Crystal record: Ti3ZrNb2N6 (P3m1)

This crystal was built from Hf3ZrNb2N6 (P3m1; itself made from HfN by substitution) by replacing Hf by Ti.

VASP relaxed the cell in r2SCAN, with PBE PAW potentials (N, Ti_sv, Zr_sv, Nb_sv), a 520 eV cutoff, Gaussian smearing of 0.1 eV. A copy was also relaxed with PBE (VASP) and the machine-learned potential PET-OMat-S.

Computing times, on virtual CPUs of a shared server
Method | k-points | One run
r2SCAN (VASP) | 11×11×2 | 4.1 min on 2 CPUs
PBE (VASP) | 11×11×2 | 83 s on 4 CPUs
r2SCAN+rVV10 (VASP) | 11×11×2 | 18 min on 1 CPU
PET-OMat-S | n/a | under 1 s on 1 CPU
One run is the wall time to compute the 12-atom cell from scratch, at fixed geometry with those k-points, plus any analysis of its bands, orbitals and charges, which differs between methods.

A machine-learned potential finds that this structure, once disturbed, distorts and gains at least 11 meV per atom. The density of states is a broadened average over interpolated bands, and can be 20% or more from the value at the Fermi level itself.

The crystal is trigonal, P3m1 (No. 156), with a = 3.074 Å, c = 15.182 Å. Its sites are N 1c (2/3, 1/3, 0.0942), 1a (0, 0, 0.2519), 1b (1/3, 2/3, 0.4084), 1c (2/3, 1/3, 0.5814), 1a (0, 0, 0.7543), 1b (1/3, 2/3, 0.9104); Zr 1a (0, 0, 0.0031); Nb 1a (0, 0, 0.4938), 1b (1/3, 2/3, 0.6690); Ti 1b (1/3, 2/3, 0.1706), 1c (2/3, 1/3, 0.3327), 1c (2/3, 1/3, 0.8303).

At 0 K, PET-OMat-S finds it unstable, with imaginary vibration in a supercell of 48 atoms (down to 208i cm⁻¹).

Property | r2SCAN | PBE | PET-OMat-S
Formation energy (eV/atom) | −1.685 | −1.477 | −1.482
Volume per atom (Å³) | 10.36 | 10.42 | 10.51
Bulk modulus (GPa) | n/a | n/a | 264
Density of states within 0.4 eV of E_F (states/eV per atom) | 0.41 | 0.43 | n/a

It has no band gap in r2SCAN, and the states at the Fermi level are mainly Ti d and Nb d.